Relaxed structures: Ti2InC

In Ti2InC, one In atom in 8 was replaced by Mg or Cd. All runs used one cell of 32 atoms, in which the atoms and the lattice relaxed.

Ti2InC (P63/mmc), relaxed in r2SCAN:
{"group": "P6_3/mmc", "cell": {"a": 3.131, "c": 14.141}, "sites": [["C", "2a", 0, 0, 0], ["In", "2d", "1/3", "2/3", 0.75], ["Ti", "4f", "1/3", "2/3", 0.0785]]}

Mg substituting for In in Ti2InC (P63/mmc), 1 in 8, relaxed in r2SCAN:
{"group": "P-6m2", "cell": {"a": 6.247, "c": 14.237}, "sites": [["C", "2i", "2/3", "1/3", 0.2507], ["C", "6n", 0.1668, 0.3337, 0.2513], ["In", "1d", "1/3", "2/3", 0.5], ["In", "3j", 0.5006, 0.0012, 0], ["In", "3k", 0.3335, 0.1668, 0.5], ["Mg", "1a", 0, 0, 0], ["Ti", "2g", 0, 0, 0.3294], ["Ti", "2h", "1/3", "2/3", 0.1724], ["Ti", "6n", 0.0004, 0.5002, 0.3292], ["Ti", "6n", 0.3326, 0.1663, 0.1733]]}

Mg substituting for In in Ti2InC (P63/mmc), 1 in 8, relaxed in PBEsol:
{"group": "P-6m2", "cell": {"a": 6.2, "c": 14.126}, "sites": [["C", "2i", "2/3", "1/3", 0.2508], ["C", "6n", 0.1668, 0.3336, 0.2512], ["In", "1d", "1/3", "2/3", 0.5], ["In", "3j", 0.5006, 0.0013, 0], ["In", "3k", 0.3334, 0.1667, 0.5], ["Mg", "1a", 0, 0, 0], ["Ti", "2g", 0, 0, 0.3295], ["Ti", "2h", "1/3", "2/3", 0.1722], ["Ti", "6n", 0.0006, 0.5003, 0.3294], ["Ti", "6n", 0.3332, 0.1666, 0.1732]]}

Cd substituting for In in Ti2InC (P63/mmc), 1 in 8, relaxed in r2SCAN:
{"group": "P-6m2", "cell": {"a": 6.252, "c": 14.189}, "sites": [["C", "2i", "2/3", "1/3", 0.25], ["C", "6n", 0.1667, 0.3335, 0.2505], ["Cd", "1a", 0, 0, 0], ["In", "1d", "1/3", "2/3", 0.5], ["In", "3j", 0.0008, 0.5004, 0], ["In", "3k", 0.3334, 0.1667, 0.5], ["Ti", "2g", 0, 0, 0.3289], ["Ti", "2h", "1/3", "2/3", 0.1722], ["Ti", "6n", 0, 0.5, 0.3287], ["Ti", "6n", 0.3324, 0.1662, 0.1722]]}

Cd substituting for In in Ti2InC (P63/mmc), 1 in 8, relaxed in PBEsol:
{"group": "P-6m2", "cell": {"a": 6.204, "c": 14.079}, "sites": [["C", "2i", "2/3", "1/3", 0.25], ["C", "6n", 0.1667, 0.3334, 0.2504], ["Cd", "1a", 0, 0, 0], ["In", "1d", "1/3", "2/3", 0.5], ["In", "3j", 0.0009, 0.5004, 0], ["In", "3k", 0.3333, 0.1667, 0.5], ["Ti", "2g", 0, 0, 0.329], ["Ti", "2h", "1/3", "2/3", 0.172], ["Ti", "6n", 0, 0.5, 0.3288], ["Ti", "6n", 0.3325, 0.1662, 0.172]]}
